Relaxed structures: GeSiO4

One point defect at a time was put into GeSiO4: O vacancy (site 1 of 2); O vacancy (site 2 of 2). The perfect cell has 24 atoms. Its lattice was held, and the atoms relaxed.

A neutral O vacancy (site 2 of 2) in GeSiO4 (C2221), 24-atom cell, relaxed in PBE (Quantum ESPRESSO):
23
Lattice="0 7.1727 0 -7.1796 0 0 3.5898 -3.5864 7.1098" pbc="T T T"
Si -5.803 -0.007 0.065
O -3.048 2.187 0.241
O 0.228 6.072 0.491
O -1.195 3.751 1.291
O -4.948 0.369 1.415
Ge -3.582 1.415 1.753
Ge -0.071 5 1.842
O -2.3 0.322 2.222
O -5.78 4.106 2.173
O -3.924 2.506 3.092
O -0.704 -1.434 3.313
Si -4.95 3.718 3.527
Si -1.535 -0.04 3.618
O -0.435 1.153 3.891
O -4.117 5.011 4.045
O 1.245 3.282 4.757
O -2.512 -0.13 4.918
Ge 0.059 2.106 5.268
Ge -3.821 -1.208 5.532
O -1.274 2.951 5.996
O 0.891 1.086 6.43
O -2.949 -2.257 6.667
Si 1.625 -0.221 7.019
